Relaxed structures: CaRu2S4O2

In CaRu2S4O2, every Ca atom was replaced by Sr or Ba. Each began in the structure of CaRu2S4O2, and the atoms and the lattice relaxed within its symmetry.

CaRu2S4O2 (C2), relaxed in LDA (VASP):
{"group": "C2", "cell": {"a": 5.961, "b": 9.909, "c": 4.822, "beta": 93.58}, "sites": [["Ca", "2a", 0, 0.0692, 0], ["O", "4c", 0.198, 0.1842, 0.3147], ["Ru", "2b", 0, 0.3104, 0.5], ["Ru", "2b", 0, 0.6645, 0.5], ["S", "4c", 0.1046, 0.4849, 0.2165], ["S", "4c", 0.1719, 0.8088, 0.2164]]}

CaRu2S4O2 (C2), relaxed in SCAN+rVV10 (VASP):
{"group": "C2", "cell": {"a": 6.048, "b": 10.111, "c": 4.862, "beta": 95.54}, "sites": [["Ca", "2a", 0, 0.064, 0], ["O", "4c", 0.1891, 0.1812, 0.3226], ["Ru", "2b", 0, 0.3072, 0.5], ["Ru", "2b", 0, 0.6659, 0.5], ["S", "4c", 0.0987, 0.4852, 0.2051], ["S", "4c", 0.1598, 0.815, 0.2318]]}

BaRu2S4O2 (C2), relaxed in LDA (VASP):
{"group": "C2", "cell": {"a": 5.925, "b": 9.886, "c": 5.942, "beta": 99.22}, "sites": [["Ba", "2a", 0, 0.0643, 0], ["O", "4c", 0.1923, 0.2074, 0.3393], ["Ru", "2b", 0, 0.3143, 0.5], ["Ru", "2b", 0, 0.6796, 0.5], ["S", "4c", 0.0276, 0.4932, 0.2684], ["S", "4c", 0.1782, 0.7703, 0.2206]]}

BaRu2S4O2 (C2), relaxed in SCAN+rVV10 (VASP):
{"group": "C2", "cell": {"a": 5.973, "b": 9.941, "c": 6.134, "beta": 98.39}, "sites": [["Ba", "2a", 0, 0.064, 0], ["O", "4c", 0.1914, 0.2073, 0.3415], ["Ru", "2b", 0, 0.3134, 0.5], ["Ru", "2b", 0, 0.6801, 0.5], ["S", "4c", 0.0289, 0.4936, 0.276], ["S", "4c", 0.1809, 0.7703, 0.2278]]}

BaRu2S4O2 (C2), held on the lattice of CaRu2S4O2, relaxed in PBEsol (our DFT code):
{"group": "C2", "cell": {"a": 5.978, "b": 10.008, "c": 4.891, "beta": 93.86}, "sites": [["Ba", "2a", 0, 0.0594, 0], ["O", "4c", 0.2088, 0.1992, 0.3189], ["Ru", "2b", 0, 0.3143, 0.5], ["Ru", "2b", 0, 0.6686, 0.5], ["S", "4c", 0.0876, 0.4863, 0.2378], ["S", "4c", 0.1862, 0.7934, 0.1976]]}
